Relaxed structures: WMo2O8

One point defect at a time was put into a sheet of WMo2O8: O vacancy (2-fold site); Mo vacancy; W-on-Mo antisite. The perfect cell has 33 atoms. Its lattice was held, and the atoms relaxed.

A sheet of WMo2O8, relaxed in r2SCAN (VASP):
33
Lattice="0 9.8662 0 -8.5444 -4.9331 0 0 0 20.0756" pbc="T T F"
O -5.696 -3.289 6.551
O -2.848 1.644 6.551
O 0 6.577 6.551
Mo -5.696 -3.289 8.238
Mo -2.848 1.644 8.238
Mo 0 6.577 8.238
O -7.163 -4.136 8.934
O -5.696 -1.595 8.934
O -7.078 0.798 8.934
O -4.315 0.798 8.934
O -1.381 0.798 8.934
O -2.848 3.338 8.934
O -4.229 5.731 8.934
O -1.467 5.731 8.934
O 0 8.271 8.934
W -5.696 0 10.038
W 0 0 10.038
W -2.848 4.933 10.038
O -7.078 -0.798 11.142
O -4.315 -0.798 11.142
O -1.381 -0.798 11.142
O -5.696 1.595 11.142
O 0 1.595 11.142
O -7.163 4.136 11.142
O -4.229 4.136 11.142
O -1.467 4.136 11.142
O -2.848 6.528 11.142
Mo -2.848 -1.644 11.838
Mo -5.696 3.289 11.838
Mo 0 3.289 11.838
O -2.848 -1.644 13.524
O -5.696 3.289 13.524
O 0 3.289 13.524

A sheet of WMo2O8, relaxed in PBEsol (VASP):
33
Lattice="0 9.8546 0 -8.5343 -4.9273 0 0 0 20.0756" pbc="T T F"
O -5.69 -3.285 6.556
O -2.845 1.642 6.556
O 0 6.57 6.556
Mo -5.69 -3.285 8.244
Mo -2.845 1.642 8.244
Mo 0 6.57 8.244
O -7.154 -4.13 8.938
O -5.69 -1.594 8.938
O -7.07 0.797 8.938
O -4.309 0.797 8.938
O -1.38 0.797 8.938
O -2.845 3.333 8.938
O -4.225 5.724 8.938
O -1.464 5.724 8.938
O 0 8.261 8.938
W -5.69 0 10.038
W 0 0 10.038
W -2.845 4.927 10.038
O -7.07 -0.797 11.138
O -4.309 -0.797 11.138
O -1.38 -0.797 11.138
O -5.69 1.594 11.138
O 0 1.594 11.138
O -7.154 4.13 11.138
O -4.225 4.13 11.138
O -1.464 4.13 11.138
O -2.845 6.521 11.138
Mo -2.845 -1.642 11.831
Mo -5.69 3.285 11.831
Mo 0 3.285 11.831
O -2.845 -1.642 13.52
O -5.69 3.285 13.52
O 0 3.285 13.52

A neutral O vacancy (2-fold site) in a sheet of WMo2O8, 33-atom cell, relaxed in r2SCAN (VASP):
32
Lattice="0 9.8662 0 -8.5444 -4.9331 0 0 0 20.0756" pbc="T T F"
O -2.843 1.588 6.622
O -0.046 6.61 6.622
O -6.594 -3.807 6.968
Mo -2.764 1.588 8.299
Mo -0.007 6.678 8.299
Mo -6.14 -3.545 8.566
O -1.11 0.981 8.831
O -8.25 3.482 8.831
O -4.233 0.615 8.918
O -1.584 5.893 8.918
O -7.143 0.76 8.964
O -2.914 3.3 8.964
O -6.041 -1.713 9.148
O -4.504 5.491 9.148
W -8.104 -4.679 9.777
W -5.711 -0.065 9.993
W -2.911 4.952 9.993
O -1.418 -0.819 10.903
O -5.596 1.683 10.92
O -1.341 4.178 10.92
O -8.305 -3.242 11.09
O -6.96 4.295 11.09
O -4.365 -0.819 11.172
O -2.892 6.495 11.172
O -7.025 -0.508 11.396
O -3.952 4.036 11.396
Mo -2.771 -1.6 11.686
Mo -8.484 -1.552 11.757
Mo -5.586 3.295 11.757
O -2.577 -1.488 13.358
O -5.751 3.125 13.421
O -0.169 3.324 13.421

A neutral O vacancy (2-fold site) in a sheet of WMo2O8, 33-atom cell, relaxed in PBEsol (VASP):
32
Lattice="0 9.8546 0 -8.5343 -4.9273 0 0 0 20.0756" pbc="T T F"
O -2.847 1.609 6.613
O -0.03 6.585 6.613
O -6.545 -3.779 6.99
Mo -2.775 1.587 8.294
Mo -0.014 6.658 8.294
Mo -6.116 -3.531 8.597
O -1.128 0.961 8.825
O -8.266 3.47 8.825
O -4.244 0.627 8.909
O -1.579 5.866 8.909
O -7.138 0.764 8.978
O -2.908 3.291 8.978
O -6.041 -1.723 9.169
O -4.513 5.485 9.169
W -8.14 -4.7 9.791
W -5.709 -0.05 10.004
W -2.898 4.936 10.004
O -1.379 -0.796 10.881
O -5.59 1.681 10.935
O -1.339 4.173 10.935
O -8.314 -3.246 11.072
O -4.335 -0.812 11.146
O -6.968 4.278 11.072
O -2.87 6.507 11.146
O -7.012 -0.511 11.407
O -3.948 4.037 11.407
Mo -2.744 -1.585 11.66
Mo -8.468 -1.559 11.757
Mo -5.584 3.301 11.757
O -2.556 -1.476 13.334
O -5.765 3.137 13.423
O -0.166 3.294 13.423

A neutral Mo vacancy in a sheet of WMo2O8, 33-atom cell, relaxed in r2SCAN (VASP) (doubtful: the cell's symmetry or starting geometry may have kept it from a lower structure):
32
Lattice="0 9.8662 0 -8.5444 -4.9331 0 0 0 20.0756" pbc="T T F"
O -5.696 -3.289 6.49
O -2.848 1.644 6.642
O 0 6.577 6.642
Mo -2.848 1.644 8.316
Mo 0 6.577 8.316
O -7.157 -4.132 8.939
O -5.696 -1.602 8.939
O -7.1 0.735 8.949
O -4.292 0.735 8.949
O -1.338 0.848 8.949
O -8.479 3.35 8.949
O -2.914 3.35 8.949
O -4.236 5.734 8.939
O -1.51 5.781 8.949
W -8.354 -4.823 9.918
W -5.696 -0.219 9.918
W -3.038 5.043 9.918
O -1.441 -0.832 11.076
O -5.696 1.664 11.076
O -1.407 4.101 11.076
O -8.54 -3.381 11.231
O -7.038 -0.78 11.231
O -4.355 -0.78 11.231
O -7.198 4.161 11.231
O -4.194 4.161 11.231
O -2.853 6.485 11.231
Mo -2.837 -1.638 11.784
Mo -5.696 3.275 11.784
Mo -0.011 3.295 11.784
O -2.721 -1.571 13.462
O -5.696 3.142 13.462
O -0.127 3.362 13.462

A neutral Mo vacancy in a sheet of WMo2O8, 33-atom cell, relaxed in PBEsol (VASP) (doubtful: the cell's symmetry or starting geometry may have kept it from a lower structure):
32
Lattice="0 9.8546 0 -8.5343 -4.9273 0 0 0 20.0756" pbc="T T F"
O -5.69 -3.285 6.492
O -2.845 1.642 6.644
O 0 6.57 6.644
Mo -2.845 1.642 8.321
Mo 0 6.57 8.321
O -7.157 -4.132 8.934
O -5.69 -1.59 8.934
O -4.222 5.723 8.934
O -7.089 0.741 8.951
O -4.29 0.741 8.951
O -1.341 0.841 8.951
O -8.477 3.345 8.951
O -2.902 3.345 8.951
O -1.503 5.768 8.951
W -8.356 -4.825 9.927
W -5.69 -0.206 9.927
W -3.023 5.03 9.927
O -1.433 -0.827 11.075
O -5.69 1.655 11.075
O -1.412 4.1 11.075
O -8.532 -3.375 11.228
O -7.032 -0.778 11.228
O -4.347 -0.778 11.228
O -7.189 4.153 11.228
O -4.19 4.153 11.228
O -2.847 6.479 11.228
Mo -2.833 -1.635 11.779
Mo -5.69 3.271 11.779
Mo -0.012 3.292 11.779
O -2.72 -1.57 13.46
O -5.69 3.141 13.46
O -0.125 3.357 13.46

A neutral W-on-Mo antisite in a sheet of WMo2O8, 33-atom cell, relaxed in r2SCAN (VASP):
33
Lattice="0 9.8662 0 -8.5444 -4.9331 0 0 0 20.0756" pbc="T T F"
O -2.848 1.644 6.542
O 0 6.577 6.542
O -5.696 -3.289 6.55
Mo -2.848 1.644 8.228
Mo 0 6.577 8.228
W -5.696 -3.289 8.264
O -7.173 -4.141 8.905
O -5.696 -1.583 8.905
O -7.072 0.815 8.937
O -4.32 0.815 8.937
O -1.394 0.784 8.937
O -2.83 3.334 8.937
O -4.219 5.725 8.905
O -1.455 5.717 8.937
O -0.018 8.267 8.937
W -5.696 0.038 10.056
W -0.033 -0.019 10.056
W -2.815 4.914 10.056
O -7.077 -0.788 11.13
O -4.315 -0.788 11.13
O -0.008 1.59 11.13
O -7.171 4.131 11.13
O -4.222 4.131 11.13
O -2.84 6.523 11.13
O -1.39 -0.803 11.154
O -5.696 1.605 11.154
O -1.458 4.13 11.154
Mo -8.524 -1.656 11.847
Mo -2.868 -1.656 11.847
Mo -5.696 3.312 11.847
O -8.523 -1.657 13.534
O -2.87 -1.657 13.534
O -5.696 3.313 13.534

A neutral W-on-Mo antisite in a sheet of WMo2O8, 33-atom cell, relaxed in PBEsol (VASP):
33
Lattice="0 9.8546 0 -8.5343 -4.9273 0 0 0 20.0756" pbc="T T F"
O -5.69 -3.285 6.549
O -2.845 1.642 6.547
O 0 6.57 6.547
Mo -2.845 1.642 8.235
Mo 0 6.57 8.235
W -5.69 -3.285 8.268
O -7.167 -4.138 8.91
O -5.69 -1.578 8.91
O -7.064 0.814 8.941
O -4.315 0.814 8.941
O -1.392 0.784 8.941
O -2.827 3.33 8.941
O -4.212 5.716 8.91
O -1.452 5.711 8.941
O -0.017 8.257 8.941
W -5.69 0.034 10.053
W -0.029 -0.017 10.053
W -2.815 4.91 10.053
O -7.068 -0.791 11.127
O -4.311 -0.791 11.127
O -0.004 1.59 11.127
O -7.16 4.129 11.127
O -4.219 4.129 11.127
O -2.84 6.517 11.127
O -1.388 -0.802 11.156
O -5.69 1.603 11.156
O -1.456 4.126 11.156
Mo -8.516 -1.653 11.839
Mo -2.863 -1.653 11.839
Mo -5.69 3.306 11.839
O -8.504 -1.66 13.528
O -2.875 -1.66 13.528
O -5.69 3.32 13.528
